Relaxed structures: Fe2ZnHgSb4

One point defect at a time was put into Fe2ZnHgSb4: Zn-on-Hg antisite; Zn-on-Sb antisite (site 3 of 4). The perfect cell has 48 atoms. Its lattice was held, and the atoms relaxed.

Fe2ZnHgSb4 (P-3m1), spin-polarized, relaxed in PBEsol:
{"group": "P-3m1", "cell": {"a": 4.202, "c": 21.123}, "sites": [["Fe", "1a", 0, 0, 0], ["Fe", "1b", 0, 0, 0.5], ["Fe", "2c", 0, 0, 0.2398], ["Hg", "2c", 0, 0, 0.369], ["Sb", "2d", "1/3", "2/3", 0.189], ["Sb", "2d", "1/3", "2/3", 0.4531], ["Sb", "2d", "1/3", "2/3", 0.7166], ["Sb", "2d", "1/3", "2/3", 0.9522], ["Zn", "2c", 0, 0, 0.1194]]}

A neutral Zn-on-Hg antisite in Fe2ZnHgSb4 (P-3m1), 48-atom cell, spin-polarized, relaxed in PBEsol:
{"group": "P31m", "cell": {"a": 7.278, "c": 21.123}, "sites": [["Fe", "1a", 0, 0, 0.131], ["Fe", "1a", 0, 0, 0.374], ["Fe", "1a", 0, 0, 0.6156], ["Fe", "1a", 0, 0, 0.8798], ["Fe", "2b", "1/3", "2/3", 0.1341], ["Fe", "2b", "1/3", "2/3", 0.3741], ["Fe", "2b", "1/3", "2/3", 0.6155], ["Fe", "2b", "1/3", "2/3", 0.8763], ["Hg", "1a", 0, 0, 0.7463], ["Hg", "2b", "1/3", "2/3", 0.0059], ["Hg", "2b", "1/3", "2/3", 0.7455], ["Sb", "3c", 0, 0.3281, 0.0874], ["Sb", "3c", 0, 0.3328, 0.8309], ["Sb", "3c", 0, 0.3331, 0.326], ["Sb", "3c", 0, 0.3333, 0.5647], ["Sb", "3c", 0, 0.6667, 0.4222], ["Sb", "3c", 0, 0.6667, 0.6597], ["Sb", "3c", 0, 0.667, 0.1831], ["Sb", "3c", 0, 0.6724, 0.9258], ["Zn", "1a", 0, 0, 0.0063], ["Zn", "1a", 0, 0, 0.2533], ["Zn", "1a", 0, 0, 0.4943], ["Zn", "2b", "1/3", "2/3", 0.2543], ["Zn", "2b", "1/3", "2/3", 0.4943]]}

A neutral Zn-on-Sb antisite (site 3 of 4) in Fe2ZnHgSb4 (P-3m1), 48-atom cell, spin-polarized, relaxed in PBEsol:
{"group": "P31m", "cell": {"a": 7.278, "c": 21.123}, "sites": [["Fe", "3c", 0, 0.3324, 0.6138], ["Fe", "3c", 0, 0.3332, 0.8747], ["Fe", "3c", 0, 0.3341, 0.1358], ["Fe", "3c", 0, 0.3413, 0.3748], ["Hg", "3c", 0, 0.3313, 0.7433], ["Hg", "3c", 0, 0.3338, 0.0062], ["Sb", "1a", 0, 0, 0.1879], ["Sb", "1a", 0, 0, 0.6561], ["Sb", "1a", 0, 0, 0.9218], ["Sb", "2b", "1/3", "2/3", 0.1867], ["Sb", "2b", "1/3", "2/3", 0.4257], ["Sb", "2b", "1/3", "2/3", 0.6578], ["Sb", "2b", "1/3", "2/3", 0.9218], ["Sb", "3c", 0, 0.6619, 0.5623], ["Sb", "3c", 0, 0.6663, 0.8277], ["Sb", "3c", 0, 0.6675, 0.0922], ["Sb", "3c", 0, 0.6757, 0.3323], ["Zn", "1a", 0, 0, 0.4162], ["Zn", "3c", 0, 0.3101, 0.4918], ["Zn", "3c", 0, 0.3381, 0.2564]]}
